Relaxed structures: Zr3Si3N8

One point defect at a time was put into Zr3Si3N8: N vacancy (next to 1 Si); F interstitial. The perfect cell has 28 atoms. Its lattice was held, and the atoms relaxed.

A neutral F interstitial in Zr3Si3N8 (R3), 28-atom cell, spin-polarized, relaxed in PBEsol (GPAW):
{"group": "R3", "cell": {"a": 9.181, "c": 13.398}, "sites": [["F", "3a", 0, 0, 0.1229], ["N", "3a", 0, 0, 0.3023], ["N", "3a", 0, 0, 0.5001], ["N", "3a", 0, 0, 0.7886], ["N", "3a", 0, 0, 0.9543], ["N", "9b", 0.0085, 0.5453, 0.2246], ["N", "9b", 0.0155, 0.5461, 0.7239], ["N", "9b", 0.1104, 0.358, 0.3543], ["N", "9b", 0.1127, 0.3585, 0.8542], ["Si", "9b", 0.1697, 0.4469, 0.4755], ["Si", "9b", 0.1736, 0.4483, 0.9753], ["Zr", "9b", 0.21, 0.7843, 0.2014], ["Zr", "9b", 0.212, 0.4359, 0.6987]]}
